Relaxed structures: TaWCo6

Biaxial strain was applied to TaWCo6 in the (11-20) plane. Positive strain is tensile. The atoms and the rest of the lattice relaxed, so that the only stress is the imposed one.

TaWCo6 (P-6m2), -0.75% biaxial strain in the (11-20) plane, relaxed in PBEsol:
{"group": "Amm2", "cell": {"a": 4.039, "b": 5.101, "c": 8.717}, "sites": [["Co", "2a", 0, 0, 0.8418], ["Co", "2b", 0.5, 0, 0.1613], ["Co", "4d", 0, 0.2361, 0.0795], ["Co", "4e", 0.5, 0.2413, 0.919], ["Ta", "2b", 0.5, 0, 0.6658], ["W", "2a", 0, 0, 0.3342]]}

TaWCo6 (P-6m2), +0.75% biaxial strain in the (11-20) plane, relaxed in PBEsol:
{"group": "Amm2", "cell": {"a": 4.1, "b": 5.044, "c": 8.849}, "sites": [["Co", "2a", 0, 0, 0.1578], ["Co", "2b", 0.5, 0, 0.8387], ["Co", "4d", 0, 0.2378, 0.9214], ["Co", "4e", 0.5, 0.2425, 0.0803], ["Ta", "2b", 0.5, 0, 0.3325], ["W", "2a", 0, 0, 0.6675]]}

TaWCo6 (P-6m2), +1.5% biaxial strain in the (11-20) plane, relaxed in PBEsol:
{"group": "Amm2", "cell": {"a": 4.13, "b": 5.019, "c": 8.915}, "sites": [["Co", "2a", 0, 0, 0.1576], ["Co", "2b", 0.5, 0, 0.8387], ["Co", "4d", 0, 0.2386, 0.9218], ["Co", "4e", 0.5, 0.2431, 0.08], ["Ta", "2b", 0.5, 0, 0.3317], ["W", "2a", 0, 0, 0.6683]]}

TaWCo6 (P-6m2), +1.5% biaxial strain in the (11-20) plane, other dimensions held, relaxed in PBEsol:
{"group": "Amm2", "cell": {"a": 4.13, "b": 5.071, "c": 8.915}, "sites": [["Co", "2a", 0, 0, 0.1577], ["Co", "2b", 0.5, 0, 0.8387], ["Co", "4d", 0, 0.2378, 0.9215], ["Co", "4e", 0.5, 0.2427, 0.0803], ["Ta", "2b", 0.5, 0, 0.3324], ["W", "2a", 0, 0, 0.6676]]}
